Tetragonal Pb2HgSeTe2 from first principles

This crystal was modelled from Pb2CdSeTe2 (I4mm; itself made from PbTe by substitution) by replacing Cd by Hg.

Method
r2SCAN: meta-GGA DFT (VASP), gave the structure
PBE: plane-wave DFT (GPAW), relaxed for itself
PET-OMat-S: machine-learned potential, relaxed for itself

Computing times, on virtual CPUs of a shared server
Method | k-points | One run
r2SCAN (VASP) | 8×8×8 | not given
r2SCAN (GPAW) | 8×8×8 | 16 min on 8 CPUs
PBE (GPAW) | 8×8×8 | 4.7 min on 8 CPUs
r2SCAN+rVV10 (VASP) | 8×8×8 | not given
PET-OMat-S | n/a | under 1 s on 1 CPU
One run is the wall time to compute the 6-atom cell from scratch, at fixed geometry with those k-points, plus any analysis of its bands, orbitals and charges, which differs between methods.

A machine-learned potential finds that this structure, once disturbed, distorts and gains at least 34 meV per atom. The density of states is a broadened average over interpolated bands, and can be 20% or more from the value at the Fermi level itself.

Properties
Method | Formation energy (eV/atom) | Volume per atom (Å³) | Density of states at E_F (states/eV per atom)
r2SCAN | −0.361 | 31.48 | 0.40
PBE | −0.290 | 32.00 | 0.43
PET-OMat-S | −0.291 | 32.42 | n/a

It has no band gap in r2SCAN.

Stability
At 0 K, PET-OMat-S finds it unstable, with imaginary vibration in a supercell of 24 atoms (down to 85i cm⁻¹).

Structure
Tetragonal, I4mm (No. 107), with a = 4.389 Å, c = 19.608 Å
Se 2a (0, 0, 0.9933)
Hg 2a (0, 0, 0.1679)
Te 2a (0, 0, 0.6632), 2a (0, 0, 0.3300)
Pb 2a (0, 0, 0.8451), 2a (0, 0, 0.5004)